Relaxed structures: MoSi2

In MoSi2, one Si atom in 18 was replaced by Ga, As or Sb. All runs used one cell of 27 atoms, in which the atoms and the lattice relaxed.

Ga substituting for Si in MoSi2 (I4/mmm), 1 in 18, relaxed in PBE (VASP):
{"group": "I4mm", "cell": {"a": 9.656, "c": 7.925}, "sites": [["Ga", "2a", 0, 0, 0.3307], ["Mo", "2a", 0, 0, 0.9937], ["Mo", "8c", 0.1692, 0.1692, 0.5029], ["Mo", "8d", 0, 0.3339, 0.0002], ["Si", "2a", 0, 0, 0.6626], ["Si", "8c", 0.1664, 0.1664, 0.8343], ["Si", "8c", 0.1674, 0.1674, 0.1641], ["Si", "8d", 0, 0.3315, 0.3358], ["Si", "8d", 0, 0.334, 0.6659]]}

As substituting for Si in MoSi2 (I4/mmm), 1 in 18, relaxed in PBE (VASP):
{"group": "I4mm", "cell": {"a": 9.686, "c": 7.893}, "sites": [["As", "2a", 0, 0, 0.6658], ["Mo", "2a", 0, 0, 0.001], ["Mo", "8c", 0.1663, 0.1663, 0.5003], ["Mo", "8d", 0, 0.3335, 0.9993], ["Si", "2a", 0, 0, 0.3275], ["Si", "8c", 0.1665, 0.1665, 0.1644], ["Si", "8c", 0.1704, 0.1704, 0.8375], ["Si", "8d", 0, 0.3335, 0.3351], ["Si", "8d", 0, 0.3344, 0.6649]]}

Sb substituting for Si in MoSi2 (I4/mmm), 1 in 18, relaxed in PBE (VASP):
{"group": "I4mm", "cell": {"a": 9.744, "c": 7.942}, "sites": [["Mo", "2a", 0, 0, 0.0075], ["Mo", "8c", 0.1688, 0.1688, 0.4973], ["Mo", "8d", 0, 0.3337, 0.9992], ["Sb", "2a", 0, 0, 0.6701], ["Si", "2a", 0, 0, 0.3268], ["Si", "8c", 0.1663, 0.1663, 0.1644], ["Si", "8c", 0.1728, 0.1728, 0.8395], ["Si", "8d", 0, 0.3341, 0.3346], ["Si", "8d", 0, 0.3351, 0.6639]]}
